Hexagonal Ni7Ge from first principles

The starting structure is a calculated one from the Alexandria database (agm005547763).

How was it computed?
We optimised the atoms and lattice with plane-wave PBEsol in VASP, keeping the symmetry. For comparison we relaxed it with the hybrid HSE06 (our DFT code), the machine-learned potential SevenNet-l3i5 and r2SCAN (our DFT code).

Computing times, on virtual CPUs of a shared AMD EPYC server
Method | k-points | One run
PBEsol (VASP) | 9×9×10 | not given
r2SCAN-L (VASP) | 9×9×10 | not given
r2SCAN (our DFT code) | 9×9×10 | 1.9 min on 1 CPU
HSE06 (our DFT code) | 7×7×8 | 99 s on 12 CPUs
HISS (our DFT code) | 7×7×8 | 1.8 min on 12 CPUs
SevenNet-l3i5 | n/a | under 1 s on 1 CPU
PBEsol+DMFT (w2dynamics) | 12×12×12 | not given
One run is the wall time to compute the 8-atom cell from scratch, at fixed geometry with those k-points, plus any analysis of its bands, orbitals and charges, which differs between methods. DMFT's k-points and times are for primitive cells, which can have fewer atoms, and one run covers its bands and all the iterations of its loop.

HSE06 tends to make a metal's bands too wide and its moments too large, so a GGA is often nearer to measurement. The density of states is a broadened average over interpolated bands, and can be 20% or more from the value at the Fermi level itself. The spins were started parallel, and another order may lie lower. A review of the runs doubts the highest phonon at Γ from HSE06 (our DFT code), as the run may have ended in a false, metastable or unconverged electronic or spin state.

Where are the atoms?
{"space_group": "P-6m2 (No. 187)", "abc_angstrom": [4.939, 4.939, 4.044], "angles": [90, 90, 120], "sites": [["Ni", "1e", 0.6667, 0.3333, 0], ["Ni", "3j", 0.1691, 0.3382, 0], ["Ni", "3k", 0.5012, 0.0024, 0.5], ["Ge", "1b", 0, 0, 0.5]]}

What does the calculation predict?
Property | Method and value
Formation energy (eV/atom) | PBEsol gives −0.134, SevenNet-l3i5 gives −0.130
Spin moment per atom (μB) | PBEsol gives 0.30, HSE06 gives 0.65, r2SCAN gives 0.48
Volume per atom (Å³) | PBEsol gives 10.68, SevenNet-l3i5 gives 11.12
Bulk modulus (GPa) | SevenNet-l3i5 gives 196
Density of states at E_F (states/eV per atom) | PBEsol gives 1.55, HSE06 gives 0.26, r2SCAN gives 1.22
Shear modulus (GPa) | SevenNet-l3i5 gives 66
Debye temperature from elasticity (K) | SevenNet-l3i5 gives 405
Highest phonon at Γ (cm⁻¹) | SevenNet-l3i5 gives 289

It has no band gap in PBEsol, and the states at the Fermi level are mainly Ni d. It has none in HSE06 either. Dynamical mean-field theory (PBEsol+DMFT in w2dynamics; U = 8.5 eV and J = 0.93 eV on Ni d) describes the paramagnet at 600 K. Such results depend on U and J. The paramagnet is a Fermi liquid. It has a mass enhancement of 2.0 and no large unscreened d moment.

What is known of its stability?
At 0 K, PBEsol in our DFT code finds no imaginary vibration at the zone centre, though HSE06 finds it unstable, with imaginary vibration at the zone centre (down to 431i cm⁻¹).